Relaxed structures: Co3Zn2O8

In Co3Zn2O8, one Zn atom in 4 (4-fold site) was replaced by Mg or Cu. All runs used one cell of 26 atoms, in which the atoms and the lattice relaxed.

Mg substituting for Zn (4-fold site) in Co3Zn2O8 (P63mc), 1 in 4, spin-polarized, relaxed in r2SCAN (VASP):
{"group": "P3m1", "cell": {"a": 5.646, "c": 9.248}, "sites": [["Co", "3d", 0.1641, 0.3281, 0.2447], ["Co", "3d", 0.3286, 0.1643, 0.7444], ["Mg", "1b", "1/3", "2/3", 0.9278], ["O", "1a", 0, 0, 0.3509], ["O", "1a", 0, 0, 0.851], ["O", "1b", "1/3", "2/3", 0.1382], ["O", "1c", "2/3", "1/3", 0.6374], ["O", "3d", 0.037, 0.5185, 0.36], ["O", "3d", 0.1576, 0.3151, 0.646], ["O", "3d", 0.3152, 0.1576, 0.146], ["O", "3d", 0.5184, 0.0368, 0.8589], ["Zn", "1b", "1/3", "2/3", 0.528], ["Zn", "1c", "2/3", "1/3", 0.0266], ["Zn", "1c", "2/3", "1/3", 0.427]]}

Mg substituting for Zn (4-fold site) in Co3Zn2O8 (P63mc), 1 in 4, spin-polarized, relaxed in PBEsol (GPAW):
{"group": "P3m1", "cell": {"a": 5.664, "c": 9.168}, "sites": [["Co", "3d", 0.1643, 0.3286, 0.245], ["Co", "3d", 0.3293, 0.1646, 0.744], ["Mg", "1b", "1/3", "2/3", 0.9255], ["O", "1a", 0, 0, 0.3491], ["O", "1a", 0, 0, 0.849], ["O", "1b", "1/3", "2/3", 0.1398], ["O", "1c", "2/3", "1/3", 0.6374], ["O", "3d", 0.0379, 0.519, 0.3616], ["O", "3d", 0.1581, 0.3162, 0.6455], ["O", "3d", 0.3161, 0.1581, 0.1457], ["O", "3d", 0.5194, 0.0388, 0.8596], ["Zn", "1b", "1/3", "2/3", 0.5303], ["Zn", "1c", "2/3", "1/3", 0.0283], ["Zn", "1c", "2/3", "1/3", 0.4234]]}

Cu substituting for Zn (4-fold site) in Co3Zn2O8 (P63mc), 1 in 4, spin-polarized, relaxed in PBEsol (GPAW):
{"group": "P3m1", "cell": {"a": 5.648, "c": 9.137}, "sites": [["Co", "3d", 0.1641, 0.3283, 0.244], ["Co", "3d", 0.3276, 0.1638, 0.745], ["Cu", "1b", "1/3", "2/3", 0.9281], ["O", "1a", 0, 0, 0.3498], ["O", "1a", 0, 0, 0.8495], ["O", "1b", "1/3", "2/3", 0.1398], ["O", "1c", "2/3", "1/3", 0.6397], ["O", "3d", 0.0375, 0.5187, 0.3609], ["O", "3d", 0.1572, 0.3144, 0.643], ["O", "3d", 0.3154, 0.1577, 0.1438], ["O", "3d", 0.5179, 0.0357, 0.8608], ["Zn", "1b", "1/3", "2/3", 0.5319], ["Zn", "1c", "2/3", "1/3", 0.0307], ["Zn", "1c", "2/3", "1/3", 0.4253]]}
